Relaxed structures: NbMoRu2

In NbMoRu2, one Nb atom in 8 was replaced by V, Mn or Zr. All runs used one cell of 32 atoms, in which the atoms and the lattice relaxed.

NbMoRu2 (P4/mmm), relaxed in PBEsol (VASP):
{"group": "P4/mmm", "cell": {"a": 2.839, "c": 7.401}, "sites": [["Mo", "1a", 0, 0, 0], ["Nb", "1b", 0, 0, 0.5], ["Ru", "2h", 0.5, 0.5, 0.2379]]}

V substituting for Nb in NbMoRu2 (P4/mmm), 1 in 8, relaxed in PBEsol (VASP):
{"group": "I4/mmm", "cell": {"a": 7.991, "c": 14.806}, "sites": [["Mo", "4d", 0, 0.5, 0.25], ["Mo", "4e", 0, 0, 0.2562], ["Mo", "8f", 0.25, 0.25, 0.25], ["Nb", "2b", 0, 0, 0.5], ["Nb", "4c", 0, 0.5, 0], ["Nb", "8h", 0.2343, 0.2343, 0], ["Ru", "16n", 0, 0.2449, 0.1322], ["Ru", "16n", 0, 0.2519, 0.3741], ["V", "2a", 0, 0, 0]]}

Mn substituting for Nb in NbMoRu2 (P4/mmm), 1 in 8, relaxed in PBEsol (VASP):
{"group": "I4/mmm", "cell": {"a": 7.977, "c": 14.78}, "sites": [["Mn", "2a", 0, 0, 0], ["Mo", "4d", 0, 0.5, 0.25], ["Mo", "4e", 0, 0, 0.2613], ["Mo", "8f", 0.25, 0.25, 0.25], ["Nb", "2b", 0, 0, 0.5], ["Nb", "4c", 0, 0.5, 0], ["Nb", "8h", 0.2254, 0.2254, 0], ["Ru", "16n", 0, 0.2416, 0.1319], ["Ru", "16n", 0, 0.253, 0.378]]}

Zr substituting for Nb in NbMoRu2 (P4/mmm), 1 in 8, relaxed in PBEsol (VASP):
{"group": "I4/mmm", "cell": {"a": 8.103, "c": 14.645}, "sites": [["Mo", "4d", 0, 0.5, 0.25], ["Mo", "4e", 0, 0, 0.2436], ["Mo", "8f", 0.25, 0.25, 0.25], ["Nb", "2b", 0, 0, 0.5], ["Nb", "4c", 0, 0.5, 0], ["Nb", "8h", 0.2367, 0.2367, 0.5], ["Ru", "16n", 0, 0.2474, 0.3649], ["Ru", "16n", 0, 0.2554, 0.1294], ["Zr", "2a", 0, 0, 0]]}
